Relaxed structures: Ag2S

Films of Ag2S were cut with (001) or (100) faces. Each has the bulk's composition, and bare surfaces. The in-plane lattice was held at the bulk's, and all atoms relaxed.

The (100) surface of Ag2S (P212121), 8.8 Å film, relaxed in r2SCAN:
24
Lattice="6.916 0 0 0 7.3218 0 0 0 20.9876" pbc="T T F"
S 6.647 0.115 6.371
S 3.489 3.746 6.417
Ag 4.88 5.735 6.393
Ag 5.02 1.876 6.498
Ag 1.717 0.604 7.689
Ag 1.889 3.648 8.203
Ag 6.847 5.878 8.388
Ag 4.769 3.865 8.59
S 3.698 0.276 8.988
Ag 6.165 1.335 9.095
S 0.046 3.791 9.734
Ag 3.441 2.08 10.528
Ag 3.475 5.741 10.459
S 6.87 0.13 11.254
Ag 0.751 4.996 11.893
S 3.218 3.937 11.999
Ag 2.147 0.204 12.397
Ag 0.069 2.218 12.599
Ag 5.027 7.309 12.784
Ag 5.199 4.264 13.299
Ag 1.896 5.536 14.49
S 3.427 0.085 14.57
Ag 2.036 2.074 14.595
S 0.269 3.775 14.617

The (100) surface of Ag2S (P212121), 8.8 Å film, relaxed in PBEsol:
24
Lattice="6.7543 0 0 0 7.0602 0 0 0 20.9876" pbc="T T F"
S 6.557 0.105 6.309
S 3.359 3.594 6.421
Ag 4.755 5.541 6.358
Ag 4.908 1.788 6.499
Ag 1.745 0.62 7.657
Ag 1.841 3.507 8.256
Ag 6.71 5.686 8.326
Ag 4.634 3.753 8.581
S 3.689 0.19 8.953
Ag 6.071 1.315 9.073
S 0.02 3.708 9.763
Ag 3.393 1.962 10.494
Ag 3.361 5.492 10.493
S 6.734 0.178 11.225
Ag 0.684 4.845 11.915
S 3.066 3.721 12.034
Ag 2.121 0.223 12.406
Ag 0.044 2.156 12.662
Ag 4.913 7.037 12.732
Ag 5.009 4.15 13.331
Ag 1.846 5.318 14.488
S 3.395 0.064 14.567
Ag 1.999 2.011 14.63
S 0.198 3.635 14.679
